Crystal record: Hf2CoPd9 (P4/mmm)

This crystal was modelled from Mn2CoPd9 (P4/mmm) by replacing Mn by Hf.

VASP relaxed the cell in PBEsol, with PBE PAW potentials (Co, Pd, Hf_pv), a 500 eV cutoff, Gaussian smearing of 0.1 eV. That geometry also served for r2SCAN (Quantum ESPRESSO). A copy was also relaxed with the machine-learned potential PET-OMat-S and BEEF-vdW (VASP).

Computing times, on virtual CPUs of a shared Intel Xeon server
Method | k-points | One run
PBEsol (VASP) | 9×9×3 | not given
BEEF-vdW (VASP) | 9×9×3 | not given
r2SCAN (Quantum ESPRESSO) | 9×9×3 | 16 min on 16 CPUs
PET-OMat-S | n/a | under 1 s on 1 CPU
PBEsol+DMFT (w2dynamics) | 10×10×4 | not given
One run is the wall time to compute the 12-atom cell from scratch, at fixed geometry with those k-points, plus any analysis of its bands, orbitals and charges, which differs between methods. DMFT's k-points and times are for primitive cells, which can have fewer atoms, and one run covers its bands and all the iterations of its loop.

BEEF-vdW is a GGA with nonlocal correlation for dispersion forces, fitted with surface chemistry in mind. The density of states is a broadened average over interpolated bands, and can be 20% or more from the value at the Fermi level itself. The spins were started parallel, and another order may lie lower.

Property | Method and value
Formation energy (eV/atom) | PBEsol gives −0.579, PET-OMat-S gives −0.575, BEEF-vdW gives −0.544
Spin moment per atom (μB) | PBEsol gives 0.24, r2SCAN gives 0.25, BEEF-vdW gives 0.23
Volume per atom (Å³) | PBEsol gives 14.91, PET-OMat-S gives 15.61, BEEF-vdW gives 15.95
Bulk modulus (GPa) | PET-OMat-S gives 164
Density of states within 0.4 eV of E_F (states/eV per atom) | PBEsol gives 0.71, r2SCAN gives 0.44, BEEF-vdW gives 0.62

It has no band gap in PBEsol, and the states at the Fermi level are mainly Co d and Pd d. Dynamical mean-field theory (PBEsol+DMFT in w2dynamics; U = 7.3 eV and J = 0.88 eV on Co d; U = 5.1 eV and J = 0.7 eV on Pd d) describes the paramagnet at 600 K. Such results depend on U and J. The paramagnet is a metal whose carriers scatter off the localised d electrons of Co, so no mass enhancement is given. It has unscreened d moments of up to 1.9 μB.

At 0 K, PET-OMat-S finds no imaginary vibration in a supercell of 48 atoms.

The crystal is tetragonal (P4/mmm). Its primitive cell in POSCAR format:
Hf2CoPd9
1.0
3.9107 0 0
0 3.9107 0
0 0 11.6981
Hf Co Pd
2 1 9
Direct
0 0 0.3266
0 0 0.6734
0 0 0
0.5 0.5 0
0 0.5 0.5
0.5 0 0.5
0.5 0.5 0.3314
0.5 0.5 0.6686
0 0.5 0.1614
0 0.5 0.8386
0.5 0 0.1614
0.5 0 0.8386